Relaxed structures: In2GaAl2Sb5

A uniaxial stress strained In2GaAl2Sb5 along [1-100]. Positive strain is tensile. Indices refer to the conventional cell of the ordered crystal (R3m). The atoms and the rest of the lattice relaxed, so that the only stress is the imposed one.

In2GaAl2Sb5 (R3m), relaxed in PBE (VASP):
{"group": "R3m", "cell": {"a": 4.517, "c": 55.409}, "sites": [["Al", "3a", 0, 0, 0.2012], ["Al", "3a", 0, 0, 0.5987], ["Ga", "3a", 0, 0, 0.3999], ["In", "3a", 0, 0, 0.8009], ["In", "3a", 0, 0, 0.9997], ["Sb", "3a", 0, 0, 0.0513], ["Sb", "3a", 0, 0, 0.25], ["Sb", "3a", 0, 0, 0.4484], ["Sb", "3a", 0, 0, 0.6472], ["Sb", "3a", 0, 0, 0.8526]]}

In2GaAl2Sb5 (R3m), -0.5% uniaxial strain along [1-100], relaxed in PBE (VASP):
10
Lattice="3.8912 -2.2647 0.0042 -0.0021 -4.526 0.0003 -1.3145 2.2628 -18.4854" pbc="T T T"
Sb 2.575 -4.526 -15.635
Ga 1.283 -2.263 -14.791
Sb 1.281 -2.264 -12.101
In -0.007 0 -11.04
Sb -0.01 -0.001 -8.173
Al 2.588 -4.528 -7.324
Sb 2.587 -4.528 -4.617
Al 1.295 -2.264 -3.768
Sb 1.292 -2.264 -1.078
In 0.003 0 -0.015

In2GaAl2Sb5 (R3m), +0.5% uniaxial strain along [1-100], relaxed in PBE (VASP):
10
Lattice="3.9303 -2.2557 -0.0035 -0.0022 -4.508 0.0003 -1.2912 2.2536 -18.454" pbc="T T T"
Sb 2.635 -4.508 -15.614
Ga 1.321 -2.253 -14.772
Sb 1.325 -2.256 -12.081
In 0.007 -0.001 -11.026
Sb 0.011 -0.001 -8.158
Al 2.625 -4.51 -7.319
Sb 2.625 -4.51 -4.613
Al 1.311 -2.255 -3.766
Sb 1.313 -2.255 -1.076
In 3.927 -2.256 -0.022

In2GaAl2Sb5 (R3m), +1% uniaxial strain along [1-100], relaxed in PBE (VASP):
10
Lattice="3.9499 -2.2523 -0.0072 -0.0022 -4.5011 0.0002 -1.2803 2.2501 -18.4362" pbc="T T T"
Sb 2.666 -4.501 -15.602
Ga 1.341 -2.25 -14.762
Sb 1.345 -2.253 -12.07
In 0.015 -0.002 -11.018
Sb 0.021 -0.001 -8.149
Al 2.644 -4.503 -7.316
Sb 2.644 -4.503 -4.61
Al 1.319 -2.252 -3.765
Sb 1.323 -2.251 -1.075
In 3.944 -2.252 -0.028

In2GaAl2Sb5 (R3m), +1% uniaxial strain along [1-100], other dimensions held, relaxed in PBE (VASP):
10
Lattice="3.9495 -2.259 0.0004 -0.003 -4.516 0.0004 -1.3153 2.258 -18.4705" pbc="T T T"
Sb 2.635 -4.516 -15.624
Ga 1.312 -2.257 -14.784
Sb 1.321 -2.259 -12.088
In -0.006 -0.001 -11.037
Sb 0.005 -0.001 -8.164
Al 2.63 -4.517 -7.323
Sb 2.634 -4.517 -4.612
Al 1.312 -2.258 -3.768
Sb 1.32 -2.259 -1.074
In 3.943 -2.259 -0.021
